Relaxed structures: Ga3AlO6

In Ga3AlO6, one O atom in 18 (site 2 of 6) was replaced by N or S. All runs used one cell of 30 atoms, in which the atoms and the lattice relaxed.

N substituting for O (site 2 of 6) in Ga3AlO6 (Cm), 1 in 18, spin-polarized, relaxed in PBE (VASP):
30
Lattice="-1.375 3.068 5.6359 -4.8549 1.5343 -5.6678 -6.2298 -4.6022 -0.0317" pbc="T T T"
O -5.314 0 -4.283
Ga -9.534 -1.533 -3.904
O -7.571 -1.532 -3.261
O -9.67 0.006 -2.504
O -3.44 1.526 -2.476
Ga -7.76 -3.068 -1.802
Ga -7.757 0 -1.799
N -5.852 3.067 -1.552
O -5.816 -0.012 -1.518
Ga -4.839 -1.535 -1.19
Ga -11.07 0.009 -1.233
Ga -4.836 1.526 -1.198
O -8.052 -1.538 -0.589
O -1.853 0.018 -0.552
O -8.09 1.519 -0.588
O -4.376 -1.544 0.593
O -10.604 0.017 0.556
O -4.359 1.528 0.591
Al -7.618 -1.524 1.145
Al -7.611 1.529 1.134
Al -1.396 -0.005 1.175
O -6.695 0.001 1.4
O -6.724 -3.068 1.483
Ga -4.694 -0.006 1.747
Ga -4.685 3.074 1.739
O -8.972 -1.508 2.356
O -2.741 -0.029 2.392
O -4.823 1.536 3.166
Ga -2.935 1.533 3.87
O -7.203 0.012 4.149

S substituting for O (site 2 of 6) in Ga3AlO6 (Cm), 1 in 18, relaxed in PBE (VASP):
30
Lattice="-1.3879 3.088 5.7141 -4.8701 1.5697 -5.7527 -6.2657 -4.6678 -0.0072" pbc="T T T"
O -5.337 0.018 -4.33
Ga -9.608 -1.524 -3.952
O -7.589 -1.538 -3.291
O -9.69 0.019 -2.539
O -3.419 1.531 -2.509
Ga -7.77 -3.116 -1.874
Ga -7.758 -0.005 -1.871
S -5.912 3.087 -1.797
O -5.824 -0.003 -1.489
Ga -4.95 -1.565 -1.161
Ga -10.993 0.122 -1.169
Ga -4.688 1.421 -1.112
O -8.072 -1.546 -0.644
O -1.977 0.067 -0.515
O -8.215 1.464 -0.519
O -4.399 -1.579 0.602
O -10.647 0.042 0.622
O -4.346 1.525 0.69
Al -7.659 -1.54 1.117
Al -1.404 0.012 1.213
Al -7.628 1.53 1.193
O -6.729 -3.102 1.274
O -6.703 -0.01 1.409
Ga -4.689 -0.042 1.798
Ga -4.676 3.132 1.758
O -9.023 -1.445 2.328
O -2.771 -0.134 2.409
O -4.898 1.529 3.269
O -7.231 -0.017 4.176
Ga -3.251 1.515 4.225
